Relaxed structures: CrFeCoSi

Hydrostatic pressure was applied to CrFeCoSi. The atoms and the lattice relaxed at each pressure.

CrFeCoSi (F-43m), at 5 GPa, spin-polarized, relaxed in PBE (GPAW):
{"group": "F-43m", "cell": {"a": 5.613}, "sites": [["Co", "4d", 0.25, 0.25, 0.75], ["Cr", "4c", 0.25, 0.25, 0.25], ["Fe", "4a", 0, 0, 0], ["Si", "4b", 0, 0, 0.5]]}

CrFeCoSi (F-43m), at 10 GPa, spin-polarized, relaxed in PBE (GPAW):
{"group": "F-43m", "cell": {"a": 5.574}, "sites": [["Co", "4d", 0.25, 0.25, 0.75], ["Cr", "4c", 0.25, 0.25, 0.25], ["Fe", "4a", 0, 0, 0], ["Si", "4b", 0, 0, 0.5]]}

CrFeCoSi (F-43m), at 20 GPa, spin-polarized, relaxed in PBE (GPAW):
{"group": "F-43m", "cell": {"a": 5.505}, "sites": [["Co", "4d", 0.25, 0.25, 0.75], ["Cr", "4c", 0.25, 0.25, 0.25], ["Fe", "4a", 0, 0, 0], ["Si", "4b", 0, 0, 0.5]]}
